NaSrAlH6 (F-43m)

The starting structure is a calculated one, made by putting other elements into a structure from the Materials Project or the Crystallography Open Database and relaxing it with the learned potential PET-OMat.

Method
Structure relaxed by r2SCAN in our DFT code. Relaxed separately: the hybrid HSE06 (VASP), PBEsol (our DFT code) and the machine-learned potential PET-MAD-S 1.6.

Computing times, on virtual CPUs of a shared AMD EPYC server
Method | k-points | One run
r2SCAN (our DFT code) | 6×6×6 | 14 s on 1 CPU
PBEsol (our DFT code) | 6×6×6 | 9.9 s on 1 CPU
r2SCAN+D4 (our DFT code) | 6×6×6 | 6.7 s on 1 CPU
OFR2 (VASP) | 6×6×6 | not given
r2SCANh (our DFT code) | 3×3×3 | 18 s on 1 CPU
HSE06 (VASP) | 3×3×3 | not given
HSE06+BSE (VASP) | 6×6×6 | not given
PET-MAD-S 1.6 | n/a | under 1 s on 1 CPU
One run is the wall time to compute the 9-atom cell from scratch, at fixed geometry with those k-points, plus any analysis of its bands, orbitals and charges, which differs between methods. Semilocal runs correct the energies, forces and stresses of r2SCANh (our DFT code) and HSE06 (VASP) for a coarse k-mesh, and a single run's time leaves them out. The time of a method with +BSE in its name includes its semilocal bands and screening, but not the run whose gap it borrows.

The HSE06 k-mesh is coarse, which can put its gap about 0.05 eV off.

Properties
Property | r2SCAN | HSE06 | PBEsol | PET-MAD-S 1.6
Band gap (eV) | 3.18 | 3.62 | 2.36 | n/a
Formation energy (eV/atom) | −0.386 | −0.335 | −0.333 | −0.358
Volume per atom (Å³) | 11.22 | 11.22 | 10.84 | 11.31
Mean static permittivity | 11.2 | n/a | 11.1 | n/a
Bulk modulus (GPa) | n/a | 36 | 37 | 30
Harmonic-mean electron mass (m_e) | 0.528 | 0.503 | 0.492 | n/a

In r2SCAN the gap is direct; the valence edge is mainly H s. Excitons were added by the Bethe-Salpeter equation (HSE06+BSE, in VASP), on r2SCAN bands moved rigidly to the gap of HSE06. The equation's k-mesh and limited bands can put its refractive index 5% off, or 10% near the absorption edge. HSE06's gap is often 1 to 3 eV too narrow in a wide-gap crystal, and about 1 eV in a thin film, which puts the excitons too low by as much, and an index up to 15% too high. In HSE06+BSE, the mean refractive index at 589 nm is 2.16.

Stability
At 0 K, r2SCAN finds no imaginary vibration at the zone centre, though PET-MAD-S 1.6 finds it unstable, with imaginary vibration at the zone centre (down to 67i cm⁻¹).

Structure
The crystal is cubic (F-43m). Its primitive cell in fractional coordinates:
a, b, c = 5.227, 5.227, 5.227 Å; α, β, γ = 60°, 60°, 60°
H 0.9844 0.5156 0.5156
H 0.9844 0.9844 0.5156
H 0.5156 0.9844 0.9844
H 0.5156 0.5156 0.9844
H 0.5156 0.9844 0.5156
H 0.9844 0.5156 0.9844
Na 0 0 0
Al 0.75 0.75 0.75
Sr 0.5 0.5 0.5

Al has 6 H at 1.73 Å.